Relaxed structures: SiC

Hydrostatic pressure was applied to SiC. The atoms and the lattice relaxed at each pressure.

SiC (Pnnm), relaxed in LDA (GPAW):
{"group": "Pnnm", "cell": {"a": 5.057, "b": 5.516, "c": 3.051}, "sites": [["C", "4g", 0.0321, 0.8606, 0.5], ["Si", "4g", 0.0931, 0.306, 0]]}

SiC (Pnnm), at 3 GPa, relaxed in r2SCAN (VASP):
{"group": "Pnnm", "cell": {"a": 5.068, "b": 5.526, "c": 3.057}, "sites": [["C", "4g", 0.0335, 0.8582, 0.5], ["Si", "4g", 0.0921, 0.3064, 0]]}

SiC (Pnnm), at 3 GPa, relaxed in PBEsol (VASP):
{"group": "Pnnm", "cell": {"a": 5.06, "b": 5.526, "c": 3.054}, "sites": [["C", "4g", 0.0322, 0.8602, 0.5], ["Si", "4g", 0.0931, 0.3061, 0]]}

SiC (Pnnm), at 3 GPa, relaxed in LDA (GPAW):
{"group": "Pnnm", "cell": {"a": 5.033, "b": 5.493, "c": 3.037}, "sites": [["C", "4g", 0.0322, 0.8606, 0.5], ["Si", "4g", 0.0931, 0.3062, 0]]}

SiC (Pnnm), at 6 GPa, relaxed in r2SCAN (VASP):
{"group": "Pnnm", "cell": {"a": 5.045, "b": 5.503, "c": 3.043}, "sites": [["C", "4g", 0.0336, 0.8582, 0.5], ["Si", "4g", 0.092, 0.3065, 0]]}

SiC (Pnnm), at 6 GPa, relaxed in PBEsol (VASP):
{"group": "Pnnm", "cell": {"a": 5.036, "b": 5.504, "c": 3.04}, "sites": [["C", "4g", 0.0322, 0.8602, 0.5], ["Si", "4g", 0.0931, 0.3063, 0]]}

SiC (Pnnm), at 6 GPa, relaxed in LDA (GPAW):
{"group": "Pnnm", "cell": {"a": 5.011, "b": 5.471, "c": 3.023}, "sites": [["C", "4g", 0.0323, 0.8605, 0.5], ["Si", "4g", 0.0931, 0.3063, 0]]}

SiC (Pnnm), at 9 GPa, relaxed in r2SCAN (VASP):
{"group": "Pnnm", "cell": {"a": 5.023, "b": 5.482, "c": 3.03}, "sites": [["C", "4g", 0.0336, 0.8582, 0.5], ["Si", "4g", 0.092, 0.3066, 0]]}

SiC (Pnnm), at 9 GPa, relaxed in PBEsol (VASP):
{"group": "Pnnm", "cell": {"a": 5.014, "b": 5.483, "c": 3.026}, "sites": [["C", "4g", 0.0323, 0.8602, 0.5], ["Si", "4g", 0.0931, 0.3064, 0]]}

SiC (Pnnm), at 9 GPa, relaxed in LDA (GPAW):
{"group": "Pnnm", "cell": {"a": 4.99, "b": 5.451, "c": 3.01}, "sites": [["C", "4g", 0.0323, 0.8605, 0.5], ["Si", "4g", 0.093, 0.3065, 0]]}
